Relaxed structures: Ag2S

Films of Ag2S with (001) faces were cut to different thicknesses. Each has the bulk's composition, and bare surfaces. The in-plane lattice was held at the bulk's, and all atoms relaxed.

Ag2S (P212121), relaxed in r2SCAN:
{"group": "P2_12_12_1", "cell": {"a": 4.335, "b": 6.915, "c": 7.322}, "sites": [["Ag", "4a", 0.0104, 0.2264, 0.3577], ["Ag", "4a", 0.154, 0.6115, 0.5453], ["S", "4a", 0.1221, 0.9961, 0.656]]}

Ag2S (P212121), relaxed in PBEsol:
{"group": "P2_12_12_1", "cell": {"a": 4.375, "b": 6.754, "c": 7.06}, "sites": [["Ag", "4a", 0.0064, 0.2281, 0.3614], ["Ag", "4a", 0.1629, 0.6147, 0.5404], ["S", "4a", 0.1217, 0.9954, 0.6625]]}

The (001) surface of Ag2S (P212121), 3.5 Å film, relaxed in r2SCAN:
6
Lattice="4.3347 0 0 0 6.9152 0 0 0 15.2955" pbc="T T F"
S 0.745 3.487 6.521
Ag 1.988 1.368 6.931
Ag 2.862 4.426 7.238
Ag 0.695 5.947 8.058
Ag 4.155 2.089 8.365
S 2.912 6.885 8.775

The (001) surface of Ag2S (P212121), 3.5 Å film, relaxed in PBEsol:
6
Lattice="4.375 0 0 0 6.7541 0 0 0 15.2955" pbc="T T F"
S 0.748 3.439 6.568
Ag 2.022 1.378 6.959
Ag 2.877 4.306 7.288
Ag 0.69 5.826 8.008
Ag 4.209 1.999 8.336
S 2.935 6.692 8.728

The (001) surface of Ag2S (P212121), 7.1 Å film, relaxed in r2SCAN:
12
Lattice="4.3347 0 0 0 6.9152 0 0 0 18.8284" pbc="T T F"
S 0 3.048 6.285
Ag 2.167 2.153 6.802
Ag 0 5.296 7.304
S 2.167 6.547 7.742
Ag 0 2.643 8.742
Ag 2.167 4.516 9.126
Ag 2.167 1.058 9.703
Ag 0 6.101 10.087
S 2.167 3.089 11.086
Ag 0 1.838 11.524
Ag 2.167 5.611 12.027
S 0 6.506 12.544

The (001) surface of Ag2S (P212121), 7.1 Å film, relaxed in PBEsol:
12
Lattice="4.375 0 0 0 6.7541 0 0 0 18.8284" pbc="T T F"
S 0 2.96 6.338
Ag 2.187 2.176 6.894
Ag 0 5.191 7.381
S 2.187 6.374 7.717
Ag 0 2.557 8.76
Ag 2.187 4.382 9.136
Ag 2.188 1.005 9.692
Ag 0 5.935 10.068
S 2.188 2.997 11.111
Ag 0 1.814 11.447
Ag 2.188 5.553 11.934
S 0 6.337 12.49

The (001) surface of Ag2S (P212121), 10.6 Å film, relaxed in r2SCAN:
18
Lattice="4.3347 0 0 0 6.9152 0 0 0 22.3614" pbc="T T F"
S 0.959 3.688 5.876
Ag 3.149 4.191 6.663
Ag 1.674 1.752 7.125
Ag 0.971 5.736 7.539
S 2.942 0.127 8.418
Ag 3.928 2.536 8.925
Ag 4.025 5.206 10.117
S 1.752 3.481 10.174
Ag 1.367 0.723 10.411
Ag 3.534 2.735 11.95
Ag 1.858 5.167 12.244
S 3.92 6.892 12.187
Ag 1.76 0.922 13.437
S 0.774 3.331 13.943
Ag 3.138 4.637 14.823
Ag 3.841 1.706 15.236
Ag 0.982 6.182 15.699
S 3.126 6.685 16.485

The (001) surface of Ag2S (P212121), 10.6 Å film, relaxed in PBEsol:
18
Lattice="4.375 0 0 0 6.7541 0 0 0 22.3614" pbc="T T F"
S 0.981 3.631 6.033
Ag 3.195 4.124 6.769
Ag 1.682 1.728 7.293
Ag 1.014 5.593 7.687
S 2.955 0.117 8.55
Ag 3.947 2.492 8.991
S 1.763 3.398 10.151
Ag 4.094 5.079 10.198
Ag 1.328 0.74 10.45
Ag 3.516 2.638 11.911
Ag 1.906 5.052 12.164
S 3.95 6.733 12.21
Ag 1.76 0.885 13.371
S 0.768 3.26 13.811
Ag 3.202 4.539 14.675
Ag 3.87 1.649 15.068
Ag 1.007 6.007 15.593
S 3.168 6.5 16.328
